Relaxed structures: TiMnCoSn

Biaxial strain was applied to TiMnCoSn in the (001) plane. Positive strain is tensile. The atoms and the rest of the lattice relaxed, so that the only stress is the imposed one.

TiMnCoSn (F-43m), relaxed in LAK (VASP):
{"group": "F-43m", "cell": {"a": 6.103}, "sites": [["Co", "4d", 0.25, 0.25, 0.75], ["Mn", "4c", 0.25, 0.25, 0.25], ["Sn", "4b", 0, 0, 0.5], ["Ti", "4a", 0, 0, 0]]}

TiMnCoSn (F-43m), relaxed in r2SCAN-L (VASP):
{"group": "F-43m", "cell": {"a": 6.043}, "sites": [["Co", "4d", 0.25, 0.25, 0.75], ["Mn", "4c", 0.25, 0.25, 0.25], ["Sn", "4b", 0, 0, 0.5], ["Ti", "4a", 0, 0, 0]]}

TiMnCoSn (F-43m), -1.5% biaxial strain in the (001) plane, relaxed in r2SCAN (our DFT code):
{"group": "I-4m2", "cell": {"a": 4.195, "c": 6.091}, "sites": [["Co", "2c", 0, 0.5, 0.25], ["Mn", "2d", 0, 0.5, 0.75], ["Sn", "2b", 0, 0, 0.5], ["Ti", "2a", 0, 0, 0]]}

TiMnCoSn (F-43m), -1.5% biaxial strain in the (001) plane, relaxed in PBEsol (our DFT code):
{"group": "I-4m2", "cell": {"a": 4.173, "c": 6.067}, "sites": [["Co", "2c", 0, 0.5, 0.25], ["Mn", "2d", 0, 0.5, 0.75], ["Sn", "2b", 0, 0, 0.5], ["Ti", "2a", 0, 0, 0]]}

TiMnCoSn (F-43m), -1.5% biaxial strain in the (001) plane, relaxed in LDA (GPAW):
{"group": "I-4m2", "cell": {"a": 4.132, "c": 6.011}, "sites": [["Co", "2c", 0, 0.5, 0.25], ["Mn", "2d", 0, 0.5, 0.75], ["Sn", "2b", 0, 0, 0.5], ["Ti", "2a", 0, 0, 0]]}

TiMnCoSn (F-43m), -1.5% biaxial strain in the (001) plane, relaxed in LAK (VASP):
{"group": "I-4m2", "cell": {"a": 4.251, "c": 6.17}, "sites": [["Co", "2c", 0, 0.5, 0.25], ["Mn", "2d", 0, 0.5, 0.75], ["Sn", "2b", 0, 0, 0.5], ["Ti", "2a", 0, 0, 0]]}

TiMnCoSn (F-43m), -1.5% biaxial strain in the (001) plane, relaxed in r2SCAN-L (VASP):
{"group": "I-4m2", "cell": {"a": 4.209, "c": 6.116}, "sites": [["Co", "2c", 0, 0.5, 0.25], ["Mn", "2d", 0, 0.5, 0.75], ["Sn", "2b", 0, 0, 0.5], ["Ti", "2a", 0, 0, 0]]}

TiMnCoSn (F-43m), -1.5% biaxial strain in the (001) plane, relaxed in HSE06 (our DFT code):
{"group": "I-4m2", "cell": {"a": 4.179, "c": 6.061}, "sites": [["Co", "2c", 0, 0.5, 0.25], ["Mn", "2d", 0, 0.5, 0.75], ["Sn", "2b", 0, 0, 0.5], ["Ti", "2a", 0, 0, 0]]}

TiMnCoSn (F-43m), -1.5% biaxial strain in the (001) plane, relaxed in HISS (our DFT code):
{"group": "I-4m2", "cell": {"a": 4.162, "c": 6.034}, "sites": [["Co", "2c", 0, 0.5, 0.25], ["Mn", "2d", 0, 0.5, 0.75], ["Sn", "2b", 0, 0, 0.5], ["Ti", "2a", 0, 0, 0]]}

TiMnCoSn (F-43m), +1.5% biaxial strain in the (001) plane, relaxed in r2SCAN (our DFT code):
{"group": "I-4m2", "cell": {"a": 4.323, "c": 5.964}, "sites": [["Co", "2c", 0, 0.5, 0.25], ["Mn", "2d", 0, 0.5, 0.75], ["Sn", "2b", 0, 0, 0.5], ["Ti", "2a", 0, 0, 0]]}

TiMnCoSn (F-43m), +1.5% biaxial strain in the (001) plane, relaxed in PBEsol (our DFT code):
{"group": "I-4m2", "cell": {"a": 4.3, "c": 5.925}, "sites": [["Co", "2c", 0, 0.5, 0.25], ["Mn", "2d", 0, 0.5, 0.75], ["Sn", "2b", 0, 0, 0.5], ["Ti", "2a", 0, 0, 0]]}

TiMnCoSn (F-43m), +1.5% biaxial strain in the (001) plane, relaxed in LDA (GPAW):
{"group": "I-4m2", "cell": {"a": 4.258, "c": 5.865}, "sites": [["Co", "2d", 0, 0.5, 0.75], ["Mn", "2c", 0, 0.5, 0.25], ["Sn", "2b", 0, 0, 0.5], ["Ti", "2a", 0, 0, 0]]}

TiMnCoSn (F-43m), +1.5% biaxial strain in the (001) plane, relaxed in LAK (VASP):
{"group": "I-4m2", "cell": {"a": 4.38, "c": 6.045}, "sites": [["Co", "2c", 0, 0.5, 0.25], ["Mn", "2d", 0, 0.5, 0.75], ["Sn", "2b", 0, 0, 0.5], ["Ti", "2a", 0, 0, 0]]}

TiMnCoSn (F-43m), +1.5% biaxial strain in the (001) plane, relaxed in r2SCAN-L (VASP):
{"group": "I-4m2", "cell": {"a": 4.337, "c": 5.979}, "sites": [["Co", "2c", 0, 0.5, 0.25], ["Mn", "2d", 0, 0.5, 0.75], ["Sn", "2b", 0, 0, 0.5], ["Ti", "2a", 0, 0, 0]]}

TiMnCoSn (F-43m), +1.5% biaxial strain in the (001) plane, relaxed in HSE06 (our DFT code):
{"group": "I-4m2", "cell": {"a": 4.306, "c": 5.946}, "sites": [["Co", "2c", 0, 0.5, 0.25], ["Mn", "2d", 0, 0.5, 0.75], ["Sn", "2b", 0, 0, 0.5], ["Ti", "2a", 0, 0, 0]]}

TiMnCoSn (F-43m), +1.5% biaxial strain in the (001) plane, relaxed in HISS (our DFT code):
{"group": "I-4m2", "cell": {"a": 4.289, "c": 5.924}, "sites": [["Co", "2d", 0, 0.5, 0.75], ["Mn", "2c", 0, 0.5, 0.25], ["Sn", "2b", 0, 0, 0.5], ["Ti", "2a", 0, 0, 0]]}

TiMnCoSn (F-43m), +3% biaxial strain in the (001) plane, relaxed in r2SCAN (our DFT code):
{"group": "I-4m2", "cell": {"a": 4.387, "c": 5.911}, "sites": [["Co", "2d", 0, 0.5, 0.75], ["Mn", "2c", 0, 0.5, 0.25], ["Sn", "2b", 0, 0, 0.5], ["Ti", "2a", 0, 0, 0]]}

TiMnCoSn (F-43m), +3% biaxial strain in the (001) plane, relaxed in PBEsol (our DFT code):
{"group": "I-4m2", "cell": {"a": 4.363, "c": 5.867}, "sites": [["Co", "2c", 0, 0.5, 0.25], ["Mn", "2d", 0, 0.5, 0.75], ["Sn", "2b", 0, 0, 0.5], ["Ti", "2a", 0, 0, 0]]}

TiMnCoSn (F-43m), +3% biaxial strain in the (001) plane, relaxed in LDA (GPAW):
{"group": "I-4m2", "cell": {"a": 4.321, "c": 5.805}, "sites": [["Co", "2d", 0, 0.5, 0.75], ["Mn", "2c", 0, 0.5, 0.25], ["Sn", "2b", 0, 0, 0.5], ["Ti", "2a", 0, 0, 0]]}

TiMnCoSn (F-43m), +3% biaxial strain in the (001) plane, relaxed in LAK (VASP):
{"group": "I-4m2", "cell": {"a": 4.445, "c": 5.997}, "sites": [["Co", "2c", 0, 0.5, 0.25], ["Mn", "2d", 0, 0.5, 0.75], ["Sn", "2b", 0, 0, 0.5], ["Ti", "2a", 0, 0, 0]]}

TiMnCoSn (F-43m), +3% biaxial strain in the (001) plane, relaxed in r2SCAN-L (VASP):
{"group": "I-4m2", "cell": {"a": 4.402, "c": 5.926}, "sites": [["Co", "2c", 0, 0.5, 0.25], ["Mn", "2d", 0, 0.5, 0.75], ["Sn", "2b", 0, 0, 0.5], ["Ti", "2a", 0, 0, 0]]}

TiMnCoSn (F-43m), +3% biaxial strain in the (001) plane, relaxed in HSE06 (our DFT code):
{"group": "I-4m2", "cell": {"a": 4.37, "c": 5.898}, "sites": [["Co", "2c", 0, 0.5, 0.25], ["Mn", "2d", 0, 0.5, 0.75], ["Sn", "2b", 0, 0, 0.5], ["Ti", "2a", 0, 0, 0]]}

TiMnCoSn (F-43m), +3% biaxial strain in the (001) plane, relaxed in HISS (our DFT code):
{"group": "I-4m2", "cell": {"a": 4.352, "c": 5.878}, "sites": [["Co", "2c", 0, 0.5, 0.25], ["Mn", "2d", 0, 0.5, 0.75], ["Sn", "2b", 0, 0, 0.5], ["Ti", "2a", 0, 0, 0]]}

TiMnCoSn (F-43m), +3% biaxial strain in the (001) plane, other dimensions held, relaxed in r2SCAN (our DFT code):
{"group": "I-4m2", "cell": {"a": 4.387, "c": 6.023}, "sites": [["Co", "2d", 0, 0.5, 0.75], ["Mn", "2c", 0, 0.5, 0.25], ["Sn", "2b", 0, 0, 0.5], ["Ti", "2a", 0, 0, 0]]}

TiMnCoSn (F-43m), +3% biaxial strain in the (001) plane, other dimensions held, relaxed in PBEsol (our DFT code):
{"group": "I-4m2", "cell": {"a": 4.363, "c": 5.991}, "sites": [["Co", "2c", 0, 0.5, 0.25], ["Mn", "2d", 0, 0.5, 0.75], ["Sn", "2b", 0, 0, 0.5], ["Ti", "2a", 0, 0, 0]]}

TiMnCoSn (F-43m), +3% biaxial strain in the (001) plane, other dimensions held, relaxed in LDA (GPAW):
{"group": "I-4m2", "cell": {"a": 4.321, "c": 5.932}, "sites": [["Co", "2d", 0, 0.5, 0.75], ["Mn", "2c", 0, 0.5, 0.25], ["Sn", "2b", 0, 0, 0.5], ["Ti", "2a", 0, 0, 0]]}

TiMnCoSn (F-43m), +3% biaxial strain in the (001) plane, other dimensions held, relaxed in LAK (VASP):
{"group": "I-4m2", "cell": {"a": 4.445, "c": 6.103}, "sites": [["Co", "2c", 0, 0.5, 0.25], ["Mn", "2d", 0, 0.5, 0.75], ["Sn", "2b", 0, 0, 0.5], ["Ti", "2a", 0, 0, 0]]}

TiMnCoSn (F-43m), +3% biaxial strain in the (001) plane, other dimensions held, relaxed in r2SCAN-L (VASP):
{"group": "I-4m2", "cell": {"a": 4.402, "c": 6.043}, "sites": [["Co", "2c", 0, 0.5, 0.25], ["Mn", "2d", 0, 0.5, 0.75], ["Sn", "2b", 0, 0, 0.5], ["Ti", "2a", 0, 0, 0]]}

TiMnCoSn (F-43m), +3% biaxial strain in the (001) plane, other dimensions held, relaxed in HSE06 (our DFT code):
{"group": "I-4m2", "cell": {"a": 4.37, "c": 6.0}, "sites": [["Co", "2c", 0, 0.5, 0.25], ["Mn", "2d", 0, 0.5, 0.75], ["Sn", "2b", 0, 0, 0.5], ["Ti", "2a", 0, 0, 0]]}

TiMnCoSn (F-43m), +3% biaxial strain in the (001) plane, other dimensions held, relaxed in HISS (our DFT code):
{"group": "I-4m2", "cell": {"a": 4.352, "c": 5.975}, "sites": [["Co", "2c", 0, 0.5, 0.25], ["Mn", "2d", 0, 0.5, 0.75], ["Sn", "2b", 0, 0, 0.5], ["Ti", "2a", 0, 0, 0]]}
